Orthorhombic CaMg2AsP from first principles

CaMg2AsP was built from BaMg2P2 (I4/mmm) by replacing Ba by Sr, then making a 1 + 1 superlattice of P and As (110) planes (on the ordered crystal's own axes), then replacing Sr by Ca.

Method
We optimised the atoms and lattice with plane-wave HSE06 in VASP, keeping the symmetry. For comparison we relaxed it with r2SCAN (VASP) and the machine-learned potential MACE-MPA-0.

Computing times, on virtual CPUs of a shared AMD EPYC server
Method | k-points | One run
HSE06 (VASP) | 3×3×3 | 5.6 min on 4 CPUs
r2SCAN (VASP) | 5×5×5 | 2.4 min on 1 CPU
TPSS (VASP) | 5×5×5 | 3.4 min on 1 CPU
r2SCAN50 (VASP) | 3×3×3 | 93 s on 12 CPUs
MACE-MPA-0 | n/a | under 1 s on 1 CPU
One run is the wall time to compute the 10-atom cell from scratch, at fixed geometry with those k-points, plus any analysis of its bands, orbitals and charges, which differs between methods. Semilocal runs correct the energies, forces and stresses of HSE06 (VASP) for a coarse k-mesh, and a single run's time leaves them out.

A machine-learned potential finds that this structure, once disturbed, distorts and gains at least 90 meV per atom. The formation energy's elemental references include orthorhombic P. The HSE06 k-mesh is coarse, which can put its gap about 0.05 eV off.

Structure
data_CaMg2AsP
_symmetry_space_group_name_H-M 'Cmmm'
_symmetry_Int_Tables_number 65
_cell_length_a 5.83
_cell_length_b 13.085
_cell_length_c 5.835
_cell_angle_alpha 90
_cell_angle_beta 90
_cell_angle_gamma 90
loop_
_atom_site_label
_atom_site_fract_x
_atom_site_fract_y
_atom_site_fract_z
Mg1 0.25 0.25 0.2532
As1 0 0.3745 0
P1 0 0.1317 0.5
Ca1 0 0 0
Ca2 0 0.5 0.5

Stability
At 0 K, PBEsol in the program VASP finds it unstable against strain.

Properties
Method | Band gap (eV) | Formation energy (eV/atom) | Volume per atom (Å³)
HSE06 | 0.83 | −0.846 | 22.26
r2SCAN | 0.69 | −0.900 | 22.30
MACE-MPA-0 | n/a | −0.730 | 22.82

In HSE06 the gap is indirect. r2SCAN50 typically makes a semiconductor's gap 2.2 eV too wide. The hybrid r2SCAN50 in the program VASP disagrees on the band gap, giving 2.70 eV. GAM typically makes a semiconductor's gap 0.7 eV too narrow. GAM in the program VASP disagrees on the band gap, giving 0.00 eV.